Relaxed structures from a DFT study of interstitial Mn in Si2ON2 (Cmc21)

They can include metastable forms and reference structures, such as a clean host or a free molecule. Learned potentials proposed many of the starting structures, and made any amorphous part.

A periodic cell (MnN32O16Si32, charge +1, atomic moments summing to 3.8 μB), relaxed in r2SCAN:
81
Lattice="8.8846 -5.5009 0 -8.8846 -5.5009 0 0 -5.5009 -9.712" pbc="T T T"
O 0.001 -15.355 -9.463
O 4.442 -12.6 -9.467
O 0.005 -9.822 -9.471
O -4.426 -12.575 -9.38
N -2.496 -14.446 -8.962
N 2.491 -14.427 -8.966
N -6.92 -11.676 -8.967
N -1.907 -11.694 -8.997
N 1.93 -11.681 -8.962
N 6.952 -11.693 -8.961
N -2.499 -8.941 -8.97
N 2.509 -8.933 -8.965
Mn -4.385 -11.649 -7.355
Si -1.6 -11.83 -7.304
Si 1.544 -11.825 -7.291
Si -6.055 -9.055 -7.293
Si -2.846 -9.059 -7.3
Si 2.882 -9.111 -7.295
Si 6.01 -9.126 -7.292
Si -1.544 -6.341 -7.292
Si 1.595 -6.314 -7.288
O -4.452 -9.497 -7.079
O 4.445 -9.49 -7.052
O -0.03 -12.179 -7.031
O 0.03 -6.698 -7.04
N -2.602 -13.057 -6.553
N 2.616 -7.537 -6.561
N 2.511 -13.049 -6.538
N -6.979 -10.29 -6.528
N -1.957 -10.318 -6.531
N 1.907 -10.305 -6.539
N 6.981 -10.323 -6.535
N -2.51 -7.563 -6.536
Si -1.568 -10.18 -4.853
Si 1.565 -10.172 -4.858
Si -6.014 -7.416 -4.856
Si -2.873 -7.43 -4.854
Si -1.57 -4.682 -4.852
Si 2.874 -7.422 -4.837
Si 6.015 -7.436 -4.834
Si 1.556 -4.66 -4.846
O -0.003 -9.839 -4.604
O -4.442 -7.1 -4.614
O 4.445 -7.067 -4.58
O -0.009 -4.338 -4.575
N -1.923 -11.701 -4.113
N 1.944 -11.68 -4.107
N -6.382 -8.931 -4.107
N -2.51 -8.948 -4.111
N 2.501 -8.933 -4.112
N 6.369 -8.95 -4.11
N -1.941 -6.194 -4.11
N 1.93 -6.185 -4.115
Si -2.874 -9.1 -2.437
Si 2.869 -9.077 -2.432
Si -7.305 -6.328 -2.435
Si -1.574 -6.337 -2.437
Si 1.562 -6.331 -2.434
Si 7.328 -6.343 -2.432
Si -2.875 -3.585 -2.431
Si 2.877 -3.587 -2.436
O 0.014 -12.173 -2.178
O -4.442 -9.43 -2.179
O 4.438 -9.407 -2.183
O -0.006 -6.668 -2.182
N -1.934 -10.33 -1.684
N 1.942 -10.317 -1.683
N -6.354 -7.563 -1.684
N -2.518 -7.577 -1.69
N 2.498 -7.566 -1.681
N 6.389 -7.575 -1.681
N -1.943 -4.824 -1.689
N 1.937 -4.818 -1.684
Si -2.836 -7.442 -0.02
Si 2.868 -7.412 -0.009
Si -7.316 -4.665 -0.017
Si -1.556 -4.667 -0.026
Si 1.57 -4.671 -0.011
Si 7.319 -4.686 -0.011
Si -2.871 -1.921 -0.01
Si 2.863 -1.931 -0.016

A periodic cell (MnN32O16Si32, charge -2, atomic moments summing to 0.9 μB), relaxed in r2SCAN:
81
Lattice="8.8846 -5.5009 0 -8.8846 -5.5009 0 0 -5.5009 -9.712" pbc="T T T"
Si -2.917 -12.974 -9.704
Si 2.922 -12.974 -9.704
Si -7.304 -10.208 -9.71
Si 7.31 -10.208 -9.71
Si -2.808 -7.489 -9.704
Si 2.813 -7.489 -9.705
O 0.003 -15.341 -9.475
O -4.497 -12.685 -9.454
O 4.502 -12.684 -9.451
Mn 0.003 -11.641 -9.118
N -6.97 -11.719 -8.956
N 6.976 -11.719 -8.956
N -6.333 -9.015 -8.966
N -2.405 -8.973 -8.958
N 2.409 -8.973 -8.957
N 6.339 -9.015 -8.967
N -2.026 -11.799 -8.93
N 2.031 -11.799 -8.93
Si -1.586 -11.844 -7.306
Si 1.592 -11.844 -7.306
Si -5.982 -9.108 -7.285
Si -2.82 -9.127 -7.318
Si 2.825 -9.127 -7.318
Si 5.988 -9.107 -7.286
Si -1.572 -6.357 -7.28
Si 1.576 -6.357 -7.28
O -4.404 -9.418 -7.051
O 4.409 -9.419 -7.052
O 0.003 -12.312 -6.991
O 0.002 -6.638 -6.998
N -2.507 -13.112 -6.517
N 2.512 -13.111 -6.517
N -6.903 -10.357 -6.522
N -1.956 -10.363 -6.497
N 1.961 -10.364 -6.497
N 6.907 -10.357 -6.522
N -2.467 -7.614 -6.524
N 2.472 -7.613 -6.524
Si -5.993 -7.461 -4.861
Si -2.839 -7.458 -4.852
Si 2.844 -7.458 -4.853
Si 5.998 -7.461 -4.861
Si -1.578 -10.221 -4.847
Si 1.583 -10.22 -4.846
Si -1.578 -4.704 -4.85
Si 1.583 -4.703 -4.849
O 0.002 -4.365 -4.651
O 0.003 -9.924 -4.594
O -4.416 -7.139 -4.614
O 4.421 -7.139 -4.614
N -1.981 -11.716 -4.093
N 1.986 -11.716 -4.093
N -6.372 -8.963 -4.107
N -2.475 -8.964 -4.091
N 2.48 -8.963 -4.091
N 6.377 -8.963 -4.107
N -1.931 -6.214 -4.089
N 1.936 -6.214 -4.089
Si -2.868 -9.1 -2.424
Si 2.872 -9.1 -2.423
Si -7.299 -6.358 -2.431
Si 7.303 -6.358 -2.43
Si -1.57 -6.334 -2.384
Si 1.574 -6.333 -2.384
Si -2.856 -3.617 -2.423
Si 2.86 -3.617 -2.423
O 0.002 -12.115 -2.263
O -4.44 -9.436 -2.204
O 4.444 -9.437 -2.204
O 0.002 -6.763 -2.21
N -1.945 -10.347 -1.672
N 1.949 -10.347 -1.672
N -6.376 -7.59 -1.684
N -2.519 -7.597 -1.669
N 2.524 -7.596 -1.669
N 6.38 -7.591 -1.684
N -1.915 -4.818 -1.697
N 1.92 -4.818 -1.697
O 0.003 -3.245 -0.439
Si -1.158 -4.448 -0.091
Si 1.163 -4.449 -0.09

A periodic cell (MnN64O32Si64, charge -2, atomic moments summing to 1 μB), relaxed in r2SCAN:
161
Lattice="-8.8846 0 9.712 8.8846 0 9.712 -8.8846 11.0019 0" pbc="T T T"
N -6.382 7.558 0.755
Si -2.884 1.921 2.426
Si -1.6 4.679 2.422
Si -5.989 7.421 2.426
Si -7.314 10.168 2.43
O -4.416 7.109 2.636
O -8.885 9.842 2.702
N -1.949 0.678 3.178
N 1.949 0.678 3.178
N -2.507 3.411 3.213
N -6.922 6.186 3.188
N -6.367 8.938 3.169
Si -5.994 9.087 4.843
Si -1.577 0.83 4.851
Si 1.577 0.829 4.851
Si -6.031 3.587 4.878
Si -2.881 3.568 4.866
Si -7.305 6.336 4.87
Si -1.576 6.315 4.86
O 0 1.151 5.089
O -4.453 3.894 5.129
O -8.884 6.677 5.073
O -4.42 9.415 5.082
N -6.392 2.063 5.612
N -2.502 2.062 5.623
N 2.502 2.062 5.623
N -6.946 4.829 5.63
N -1.954 4.81 5.625
N -6.358 7.583 5.587
N -2.481 7.57 5.62
N -10.854 10.329 5.598
N -6.916 10.328 5.598
Si -6.029 1.934 7.289
Si -2.879 1.92 7.291
Si 2.879 1.92 7.291
Si -10.453 4.72 7.337
Si -7.317 4.72 7.337
Si -1.574 4.667 7.289
Si 1.574 4.667 7.289
Si -11.76 7.435 7.275
Si -6.01 7.435 7.275
Si -2.865 7.422 7.286
Si -10.47 10.183 7.273
Si -7.3 10.183 7.273
Si -1.571 10.171 7.285
O -8.885 9.934 7.439
O -4.453 1.596 7.527
O 4.454 1.596 7.526
O -8.885 4.298 7.498
O 0 4.348 7.539
O -4.431 7.102 7.517
N -6.955 0.68 8.036
N -1.954 0.688 8.044
N 1.954 0.688 8.044
N -6.376 3.439 8.04
N -2.49 3.426 8.048
N 2.491 3.426 8.048
N -6.966 6.249 7.998
N -1.938 6.179 8.044
N 1.938 6.179 8.044
N -10.802 6.25 7.998
N -2.493 8.93 8.042
N -11.43 8.97 8.014
N -6.341 8.969 8.014
O -8.884 7.88 9.24
Si -10.041 6.676 9.584
Si -7.729 6.675 9.584
Si -7.309 0.815 9.718
Si -1.574 0.824 9.713
Si 1.575 0.824 9.713
Si 7.309 0.814 9.718
Si -5.999 3.554 9.722
Si -2.854 3.571 9.722
Si 2.854 3.571 9.722
Si 5.999 3.554 9.722
Si -1.572 6.326 9.717
Si 1.572 6.326 9.717
Si -14.902 9.071 9.715
Si -11.754 9.077 9.707
Si -6.015 9.077 9.707
Si -2.867 9.07 9.715
O 0 1.144 9.943
O -8.884 1.163 9.971
O -4.416 3.867 9.963
O 4.416 3.866 9.964
O 0 6.664 9.959
O -13.336 9.408 9.962
O -4.433 9.407 9.961
Mn -8.886 4.996 10.298
N -6.31 1.991 10.45
N 6.312 1.991 10.45
N -11.334 7.591 10.438
N -6.435 7.59 10.438
N -2.47 2.074 10.485
N 2.471 2.074 10.484
N -10.867 4.689 10.513
N -6.904 4.688 10.513
N -1.926 4.816 10.475
N 1.926 4.815 10.475
N -2.503 7.558 10.467
N -15.864 10.289 10.46
N -10.856 10.34 10.469
N -6.913 10.339 10.469
N -1.905 10.289 10.46
Si -6.001 1.921 12.139
Si -7.285 4.678 12.134
Si -11.712 7.402 12.086
Si -6.057 7.401 12.086
Si -2.895 7.421 12.138
Si -10.46 10.165 12.128
Si -7.31 10.165 12.128
Si -1.571 10.168 12.142
Si -2.858 1.919 12.152
Si 2.859 1.919 12.152
Si -1.575 4.679 12.156
Si 1.576 4.679 12.156
O -4.468 7.109 12.349
O -4.426 1.588 12.407
O 4.427 1.587 12.407
O -8.885 4.275 12.426
O 0 4.365 12.407
O -8.885 9.853 12.361
N -1.933 0.674 12.901
N 1.933 0.674 12.901
N -6.378 3.411 12.925
N -2.493 3.432 12.909
N 2.494 3.432 12.908
N -10.856 6.168 12.926
N -6.912 6.168 12.926
N -1.962 6.187 12.9
N -11.364 8.916 12.888
N -6.405 8.915 12.888
N -2.517 8.938 12.881
Si -1.571 0.822 14.573
Si 1.572 0.821 14.572
Si -6.003 3.568 14.578
Si -2.853 3.587 14.59
Si -7.308 6.315 14.573
Si -1.58 6.337 14.582
Si -11.736 9.066 14.554
Si -6.033 9.066 14.554
Si -2.891 9.087 14.555
O 0 1.148 14.821
O -4.431 3.893 14.841
O -8.884 6.627 14.832
O -4.465 9.415 14.795
N -2.491 2.064 15.325
N -6.931 4.81 15.337
N -1.939 4.829 15.341
N -6.403 7.57 15.332
N -2.527 7.583 15.299
N -10.817 10.31 15.322
N -6.952 10.31 15.323
Si -2.855 1.934 17.001
Si -6.02 7.422 16.998
Si -7.314 10.171 16.997
O -4.453 7.102 17.229
O -8.885 9.832 17.243
N -1.929 0.68 17.749
N -2.509 3.439 17.752
N -6.391 8.93 17.754

A periodic cell (MnN32O16Si32, charge -2, atomic moments summing to 1 μB), relaxed in r2SCAN:
81
Lattice="8.8846 -5.5009 0 -8.8846 -5.5009 0 0 -5.5009 -9.712" pbc="T T T"
Si -1.61 -10.228 -9.71
Si 7.347 -10.222 -9.695
O 0.041 -15.398 -9.471
O 4.466 -12.588 -9.482
O -0.038 -9.933 -9.469
Mn 4.443 -8.829 -9.132
N 2.527 -14.445 -8.969
N -6.873 -11.686 -8.972
N -2.02 -11.712 -8.973
N 1.919 -11.744 -8.983
N -2.515 -8.967 -8.96
N 2.417 -9.029 -8.952
N -1.853 -6.28 -8.967
N 6.425 -9.104 -8.894
Si -1.602 -11.881 -7.335
Si 1.57 -11.825 -7.303
Si -6.015 -9.087 -7.294
Si -2.861 -9.113 -7.285
Si 6.089 -9.13 -7.263
Si 2.89 -9.049 -7.337
Si -1.513 -6.376 -7.285
Si 1.632 -6.361 -7.328
O -0.01 -12.152 -7.085
O 0.059 -6.7 -7.051
O 4.488 -9.535 -6.969
O -4.44 -9.38 -7.019
N -2.444 -13.123 -6.497
N 2.482 -13.083 -6.536
N -1.969 -10.372 -6.529
N -6.92 -10.34 -6.537
N 1.962 -10.328 -6.539
N -2.446 -7.615 -6.524
N 2.516 -7.58 -6.507
N -1.874 -4.879 -6.5
Si -1.582 -10.202 -4.861
Si 1.576 -10.188 -4.887
Si -2.843 -7.454 -4.853
Si 2.891 -7.451 -4.858
Si -6.006 -7.432 -4.864
Si 1.619 -4.691 -4.86
Si 6.049 -7.464 -4.849
Si -1.521 -4.718 -4.844
O -4.423 -7.111 -4.655
O -0.005 -9.873 -4.64
O 4.471 -7.157 -4.597
O 0.047 -4.384 -4.582
N -1.94 -11.706 -4.093
N 1.948 -11.69 -4.124
N -2.491 -8.963 -4.087
N 6.444 -8.966 -4.1
N -6.359 -8.943 -4.105
N 2.481 -8.947 -4.109
N -1.912 -6.216 -4.106
N 1.988 -6.196 -4.102
Si -2.865 -9.075 -2.384
Si 2.873 -9.09 -2.445
Si -1.563 -6.363 -2.426
Si -7.291 -6.339 -2.442
Si 1.591 -6.335 -2.435
Si 7.324 -6.34 -2.422
Si -2.844 -3.604 -2.438
Si 2.876 -3.558 -2.402
O 4.456 -9.35 -2.274
O 0.013 -12.165 -2.208
O -4.44 -9.492 -2.213
O 0.02 -6.685 -2.211
N -1.926 -10.341 -1.665
N 1.936 -10.313 -1.697
N -2.523 -7.551 -1.707
N 2.517 -7.578 -1.682
N 6.413 -7.598 -1.674
N -6.347 -7.538 -1.719
N -1.92 -4.836 -1.688
N 1.925 -4.822 -1.693
O -4.453 -5.931 -0.48
Si -5.621 -7.14 -0.105
Si -3.297 -7.124 -0.125
Si 2.885 -7.438 -0.008
Si -7.269 -4.702 -0.005
Si 1.542 -4.705 -0.01
Si -2.841 -1.955 0

A periodic cell (MnN32O16Si32, charge +2, net moment 5 μB), relaxed in HSE06:
81
Lattice="8.8846 -5.5009 0 -8.8846 -5.5009 0 0 -5.5009 -9.712" pbc="T T T"
O 0.003 -15.15 -9.54
Mn 0.003 -12.972 -9.536
O 0.002 -9.897 -9.474
O -4.482 -12.562 -9.447
O 4.487 -12.56 -9.448
N -2.481 -14.417 -8.957
N 2.487 -14.417 -8.957
N -6.999 -11.681 -8.961
N -1.87 -11.746 -9.01
N 1.874 -11.746 -9.01
N 7.004 -11.681 -8.962
N -2.49 -8.938 -8.959
N 2.494 -8.937 -8.959
Si -1.6 -11.837 -7.269
Si 1.604 -11.837 -7.269
Si -5.998 -9.089 -7.273
Si -2.859 -9.074 -7.283
Si 2.864 -9.074 -7.283
Si 6.002 -9.089 -7.273
Si -1.559 -6.326 -7.269
Si 1.564 -6.326 -7.269
O 0.002 -12.251 -7.223
O -4.428 -9.417 -7.062
O 4.433 -9.418 -7.063
O 0.002 -6.647 -7.003
N -2.517 -13.07 -6.531
N 2.521 -13.069 -6.531
N -6.937 -10.316 -6.527
N -1.92 -10.326 -6.544
N 1.924 -10.327 -6.545
N 6.942 -10.316 -6.527
N -2.493 -7.57 -6.534
N 2.498 -7.569 -6.534
Si -1.567 -10.177 -4.856
Si 1.572 -10.177 -4.856
Si -2.853 -7.42 -4.858
Si 2.858 -7.42 -4.858
Si -1.561 -4.66 -4.853
Si 1.567 -4.66 -4.853
Si -5.986 -7.419 -4.849
Si 5.991 -7.419 -4.849
O 0.003 -9.86 -4.615
O -4.419 -7.082 -4.602
O 4.424 -7.082 -4.602
O 0.003 -4.314 -4.608
N -1.947 -11.686 -4.111
N 1.952 -11.687 -4.111
N -6.365 -8.935 -4.109
N -2.494 -8.935 -4.11
N 2.498 -8.935 -4.11
N 6.37 -8.935 -4.108
N -1.892 -6.193 -4.098
N 1.897 -6.193 -4.098
Si -2.875 -9.096 -2.447
Si 2.879 -9.096 -2.447
Si -7.314 -6.339 -2.443
Si -1.584 -6.326 -2.427
Si 1.589 -6.326 -2.427
Si 7.319 -6.339 -2.443
Si -2.877 -3.574 -2.438
Si 2.881 -3.574 -2.438
O 0.002 -12.145 -2.186
O -4.439 -9.395 -2.166
O 4.443 -9.395 -2.166
O 0.002 -6.686 -1.991
N -1.948 -10.329 -1.681
N 1.953 -10.329 -1.682
N -6.396 -7.576 -1.675
N -2.483 -7.588 -1.663
N 2.487 -7.588 -1.663
N 6.402 -7.576 -1.675
N -1.949 -4.822 -1.682
N 1.954 -4.822 -1.682
Si -2.948 -7.434 -0.018
Si 2.953 -7.434 -0.018
Si -7.285 -4.679 -0.021
Si -1.576 -4.651 -0.022
Si 1.581 -4.651 -0.022
Si 7.29 -4.679 -0.021
Si -2.826 -1.917 -0.006
Si 2.832 -1.917 -0.006

A periodic cell (MnN32O16Si32, charge +1, net moment 4 μB), relaxed in HSE06:
81
Lattice="8.8846 -5.5009 0 -8.8846 -5.5009 0 0 -5.5009 -9.712" pbc="T T T"
O -0.009 -15.291 -9.485
O -4.45 -12.586 -9.464
O 4.43 -12.586 -9.466
O -0.009 -9.828 -9.481
Mn -0.001 -13.166 -9.09
N -2.472 -14.415 -8.966
N 2.451 -14.413 -8.966
N -6.953 -11.684 -8.969
N -1.89 -11.708 -8.987
N 1.87 -11.707 -8.986
N 6.934 -11.684 -8.97
N -2.518 -8.937 -8.971
N 2.498 -8.936 -8.97
Si -1.609 -11.818 -7.27
Si 1.587 -11.82 -7.269
Si -6.029 -9.076 -7.288
Si -2.89 -9.069 -7.295
Si 2.869 -9.07 -7.294
Si 6.008 -9.076 -7.289
Si -1.581 -6.327 -7.291
Si 1.56 -6.328 -7.29
O -4.46 -9.405 -7.076
O 4.439 -9.404 -7.074
O -0.011 -6.654 -7.063
O -0.011 -12.133 -7.035
N -2.521 -13.065 -6.536
N 2.501 -13.065 -6.534
N -6.962 -10.312 -6.542
N -1.971 -10.312 -6.539
N 1.95 -10.313 -6.538
N 6.941 -10.312 -6.543
N -2.514 -7.563 -6.542
N 2.492 -7.564 -6.541
Si -1.584 -10.168 -4.865
Si 1.564 -10.169 -4.865
Si -6.01 -7.416 -4.857
Si -2.873 -7.414 -4.866
Si 2.853 -7.414 -4.865
Si 5.99 -7.416 -4.858
Si -1.576 -4.662 -4.866
Si 1.556 -4.661 -4.865
O -0.01 -9.852 -4.639
O -4.442 -7.088 -4.611
O 4.423 -7.087 -4.613
O -0.01 -4.321 -4.618
N -1.957 -11.68 -4.114
N 1.939 -11.679 -4.113
N -6.388 -8.929 -4.115
N -2.506 -8.927 -4.116
N 2.486 -8.926 -4.115
N 6.367 -8.93 -4.116
N -1.93 -6.18 -4.116
N 1.911 -6.18 -4.115
Si -2.889 -9.081 -2.452
Si 2.869 -9.081 -2.451
Si -7.323 -6.334 -2.445
Si -1.581 -6.328 -2.443
Si 1.561 -6.327 -2.442
Si 7.303 -6.334 -2.445
Si -2.884 -3.58 -2.444
Si 2.864 -3.579 -2.444
O -0.01 -12.145 -2.189
O -4.453 -9.41 -2.189
O 4.433 -9.408 -2.187
O -0.01 -6.667 -2.131
N -1.958 -10.32 -1.69
N 1.94 -10.321 -1.69
N -6.394 -7.571 -1.685
N -2.522 -7.567 -1.698
N 2.501 -7.567 -1.698
N 6.375 -7.572 -1.685
N -1.954 -4.82 -1.687
N 1.934 -4.819 -1.687
Si -2.893 -7.421 -0.031
Si 2.873 -7.419 -0.032
Si -7.295 -4.691 -0.026
Si 7.277 -4.691 -0.027
Si -1.577 -4.649 -0.024
Si 1.558 -4.649 -0.024
Si -2.883 -1.923 -0.016
Si 2.864 -1.923 -0.016

A periodic cell (MnN32O16Si32, net moment 3 μB), relaxed in HSE06:
81
Lattice="8.8846 -5.5009 0 -8.8846 -5.5009 0 0 -5.5009 -9.712" pbc="T T T"
O -0.011 -15.218 -9.492
O -4.464 -12.575 -9.488
O 4.447 -12.578 -9.487
O -0.009 -9.846 -9.514
N -2.501 -14.417 -8.975
N 2.475 -14.412 -8.975
Mn -0.007 -12.887 -9.038
N -6.978 -11.677 -8.984
N -1.894 -11.709 -9.009
N 1.88 -11.704 -9.008
N 6.96 -11.681 -8.985
N -2.507 -8.94 -8.985
N 2.488 -8.935 -8.985
Si -6.011 -9.065 -7.293
Si -2.859 -9.113 -7.304
Si 2.838 -9.109 -7.304
Si 5.99 -9.068 -7.293
Si -1.584 -6.331 -7.299
Si 1.563 -6.328 -7.299
Si -1.385 -11.916 -7.209
Si 1.367 -11.914 -7.209
O -4.442 -9.413 -7.083
O 4.42 -9.411 -7.08
O -0.01 -6.631 -7.055
N -6.938 -10.32 -6.553
N -1.917 -10.343 -6.578
N 1.895 -10.34 -6.578
N 6.915 -10.323 -6.553
N -2.495 -7.587 -6.561
N 2.475 -7.582 -6.56
N -2.516 -13.073 -6.547
N 2.5 -13.069 -6.547
O -0.009 -12.048 -6.229
Si -1.557 -10.191 -4.898
Si 1.537 -10.188 -4.898
Si -6.011 -7.416 -4.881
Si -2.866 -7.437 -4.886
Si 2.847 -7.434 -4.886
Si 5.993 -7.419 -4.881
Si -1.584 -4.668 -4.881
Si 1.563 -4.665 -4.881
O -0.01 -9.815 -4.564
O -4.434 -7.112 -4.637
O 4.416 -7.112 -4.638
O -0.01 -4.351 -4.647
N -1.998 -11.67 -4.109
N 1.98 -11.666 -4.108
N -6.397 -8.927 -4.122
N -2.496 -8.945 -4.137
N 2.474 -8.941 -4.136
N 6.375 -8.931 -4.122
N -1.94 -6.188 -4.128
N 1.923 -6.185 -4.128
Si -2.879 -9.085 -2.471
Si 2.858 -9.082 -2.471
Si -7.318 -6.325 -2.458
Si -1.587 -6.329 -2.455
Si 1.568 -6.326 -2.455
Si 7.298 -6.328 -2.458
Si -2.883 -3.576 -2.456
Si 2.862 -3.573 -2.456
O -0.01 -12.136 -2.219
O -4.451 -9.397 -2.211
O 4.429 -9.399 -2.211
O -0.009 -6.657 -2.148
N -1.958 -10.32 -1.69
N 1.935 -10.316 -1.691
N -6.405 -7.57 -1.69
N -2.512 -7.576 -1.702
N 2.494 -7.572 -1.702
N 6.386 -7.574 -1.691
N -1.961 -4.82 -1.705
N 1.94 -4.816 -1.706
Si -2.9 -7.407 -0.031
Si 2.881 -7.404 -0.03
Si -7.309 -4.665 -0.027
Si -1.585 -4.669 -0.034
Si 1.567 -4.666 -0.034
Si 7.287 -4.668 -0.027
Si -2.866 -1.924 -0.022
Si 2.848 -1.92 -0.022

A periodic cell (MnN32O16Si32, charge -1, net moment 4 μB), relaxed in HSE06:
81
Lattice="8.8846 -5.5009 0 -8.8846 -5.5009 0 0 -5.5009 -9.712" pbc="T T T"
O -4.422 -12.633 -9.475
O 4.414 -12.633 -9.475
O -0.004 -9.865 -9.501
O -0.004 -15.282 -9.331
N -2.491 -14.463 -8.982
N 2.482 -14.463 -8.983
N -1.935 -11.699 -8.976
N 1.926 -11.699 -8.974
N -2.502 -8.937 -8.959
N 2.493 -8.938 -8.961
N -6.865 -11.666 -8.922
N 6.856 -11.666 -8.924
Si -1.582 -11.843 -7.297
Si 1.574 -11.843 -7.296
Si -6.014 -9.094 -7.318
Si -2.868 -9.088 -7.295
Si 2.858 -9.088 -7.296
Si 6.005 -9.094 -7.317
Si -1.586 -6.331 -7.291
Si 1.577 -6.331 -7.29
O -4.442 -9.413 -7.056
O 4.433 -9.413 -7.056
O -0.005 -6.63 -7.062
O -0.004 -12.185 -7.02
N -2.524 -13.085 -6.557
N 2.516 -13.086 -6.555
N -1.936 -10.324 -6.562
N 1.928 -10.324 -6.563
N -6.935 -10.325 -6.522
N 6.926 -10.325 -6.522
N -2.484 -7.586 -6.526
N 2.475 -7.586 -6.524
Si -1.579 -10.204 -4.874
Si 1.57 -10.205 -4.875
Si -5.994 -7.395 -4.873
Si -2.848 -7.444 -4.856
Si 2.84 -7.444 -4.854
Si 5.985 -7.396 -4.874
Si -1.601 -4.667 -4.86
Si 1.592 -4.667 -4.86
O -0.004 -9.855 -4.659
O -4.416 -7.103 -4.622
O 4.408 -7.104 -4.621
O -0.004 -4.23 -4.627
N -1.938 -11.702 -4.162
N 1.929 -11.702 -4.161
N -2.485 -8.951 -4.112
N 2.475 -8.951 -4.113
N -6.387 -8.918 -4.104
N 6.378 -8.918 -4.103
N -1.914 -6.186 -4.112
N 1.905 -6.186 -4.111
Mn -0.004 -12.988 -4.011
Si -2.833 -9.144 -2.433
Si 2.823 -9.143 -2.434
Si -1.581 -6.338 -2.425
Si 1.572 -6.339 -2.425
Si -2.893 -3.557 -2.416
Si 2.885 -3.558 -2.416
Si -7.64 -6.464 -2.264
Si 7.632 -6.463 -2.265
O -4.426 -9.413 -2.207
O 4.417 -9.41 -2.208
O -0.005 -6.625 -2.177
N -1.874 -10.355 -1.7
N 1.867 -10.356 -1.701
N -6.392 -7.577 -1.656
N -2.481 -7.603 -1.692
N 2.472 -7.603 -1.69
N 6.385 -7.576 -1.657
N -1.975 -4.831 -1.682
N 1.966 -4.831 -1.683
O -0.005 -0.995 -1.062
Si -2.854 -7.456 -0.018
Si 2.845 -7.455 -0.017
Si -7.367 -4.714 -0.022
Si -1.582 -4.674 -0.012
Si 1.573 -4.675 -0.013
Si 7.359 -4.713 -0.022
Si -2.889 -1.923 -0.005
Si 2.881 -1.922 -0.004

A periodic cell (MnN32O16Si32, charge -2, net moment 1 μB), relaxed in HSE06:
81
Lattice="8.8846 -5.5009 0 -8.8846 -5.5009 0 0 -5.5009 -9.712" pbc="T T T"
O 0.001 -15.266 -9.464
O -4.467 -12.595 -9.502
O 4.47 -12.596 -9.502
O 0.002 -9.908 -9.512
N -2.525 -14.43 -8.976
N 2.527 -14.43 -8.978
N -6.992 -11.677 -8.992
N -1.971 -11.682 -8.962
N 1.974 -11.682 -8.961
N 6.993 -11.677 -8.994
N -2.476 -8.921 -8.963
N 2.479 -8.92 -8.963
O 0 -7.427 -7.433
Si -1.584 -11.836 -7.298
Si 1.588 -11.836 -7.297
Si -5.993 -9.114 -7.291
Si 5.996 -9.114 -7.289
Si -2.829 -9.036 -7.282
Si 2.831 -9.035 -7.282
Si -1.316 -6.385 -7.318
Si 1.317 -6.385 -7.317
O 0.002 -12.187 -7.084
O -4.408 -9.376 -7.054
O 4.41 -9.373 -7.051
Mn 0.001 -4.409 -6.697
N -6.92 -10.346 -6.561
N 6.923 -10.348 -6.561
N -2.497 -13.082 -6.549
N 2.501 -13.082 -6.548
N -1.931 -10.322 -6.544
N 1.935 -10.322 -6.545
N -2.457 -7.532 -6.549
N 2.458 -7.532 -6.548
Si -1.578 -10.164 -4.869
Si 1.581 -10.165 -4.87
Si -6.014 -7.455 -4.867
Si 6.016 -7.455 -4.868
Si -2.837 -7.371 -4.893
Si 2.839 -7.37 -4.892
Si -1.259 -4.636 -4.806
Si 1.262 -4.637 -4.806
O 0.002 -9.883 -4.617
O -4.434 -7.125 -4.642
O 4.438 -7.122 -4.643
N -1.972 -11.671 -4.12
N 1.975 -11.671 -4.118
N -6.45 -8.935 -4.131
N -2.477 -8.906 -4.125
N 2.48 -8.906 -4.127
N 6.451 -8.936 -4.131
N -1.902 -6.171 -4.116
N 1.904 -6.171 -4.116
O 0.002 -4.439 -3.662
Si -2.87 -9.054 -2.461
Si 2.872 -9.054 -2.462
Si -1.543 -6.307 -2.452
Si 1.545 -6.308 -2.451
Si 7.304 -6.318 -2.451
Si -2.842 -3.579 -2.476
Si 2.844 -3.579 -2.477
Si -7.302 -6.319 -2.449
O 0.001 -12.102 -2.226
O -4.448 -9.368 -2.25
O 4.45 -9.367 -2.249
O 0.001 -6.7 -2.092
N -1.953 -10.305 -1.691
N 1.956 -10.304 -1.692
N -6.405 -7.573 -1.688
N -2.497 -7.556 -1.692
N 2.499 -7.557 -1.691
N 6.408 -7.573 -1.69
N -2.003 -4.838 -1.657
N 2.006 -4.838 -1.658
Si -2.892 -7.418 -0.025
Si 2.894 -7.418 -0.024
Si -7.305 -4.665 -0.01
Si -1.583 -4.676 -0.013
Si 1.586 -4.677 -0.013
Si 7.306 -4.665 -0.01
Si -2.828 -1.907 -0.01
Si 2.83 -1.906 -0.009
